Computed properties of BaSr7Pd2Au6 (Fmm2)

BaSr7Pd2Au6 was built from Sr4PdAu3 (Pmm2) by replacing 12.5% of the Sr by Ba in an ordered pattern.

How was it computed?
r2SCAN: meta-GGA DFT (VASP), gave the structure
PBEsol: plane-wave DFT (VASP), relaxed for itself
MACE-MPA-0: machine-learned potential, relaxed for itself

Computing times, on virtual CPUs of a shared Intel Xeon server
Method | k-points | One run
r2SCAN (VASP) | 6×6×6 | 7.8 min on 16 CPUs
PBEsol (VASP) | 6×6×6 | 3.4 min on 16 CPUs
MACE-MPA-0 | n/a | under 1 s on 1 CPU
One run is the wall time to compute the 16-atom cell from scratch, at fixed geometry with those k-points, plus any analysis of its bands, orbitals and charges, which differs between methods.

The density of states is a broadened average over interpolated bands, and can be 20% or more from the value at the Fermi level itself.

Where are the atoms?
The crystal is orthorhombic (Fmm2). Its primitive cell in fractional coordinates:
a, b, c = 6.38, 6.38, 12.403 Å; α, β, γ = 103.72°, 103.72°, 94.46°
Ba 0.9981 0.9981 0.9961
Sr 0.5007 0.5007 0.0013
Sr 0.3922 0.8953 0.2875
Sr 0.8953 0.3922 0.2875
Sr 0.005 0.005 0.511
Sr 0.506 0.506 0.511
Sr 0.389 0.889 0.7781
Sr 0.889 0.389 0.7781
Pd 0.3588 0.3588 0.7176
Pd 0.8558 0.8558 0.7116
Au 0.5335 0.037 0.5705
Au 0.037 0.5335 0.5705
Au 0.858 0.858 0.2254
Au 0.3674 0.3674 0.2254
Au 0.0351 0.5351 0.0701
Au 0.5351 0.0351 0.0701

What does the calculation predict?
Formation energy (eV/atom): r2SCAN gives −0.776, PBEsol gives −0.679, MACE-MPA-0 gives −0.735
Volume per atom (Å³): r2SCAN gives 29.48, PBEsol gives 28.34, MACE-MPA-0 gives 30.29
Bulk modulus (GPa): MACE-MPA-0 gives 35
Density of states within 0.4 eV of E_F (states/eV per atom): r2SCAN gives 0.52, PBEsol gives 0.53

It has no band gap in r2SCAN.

What is known of its stability?
At 0 K, MACE-MPA-0 finds no imaginary vibration in a supercell of 64 atoms.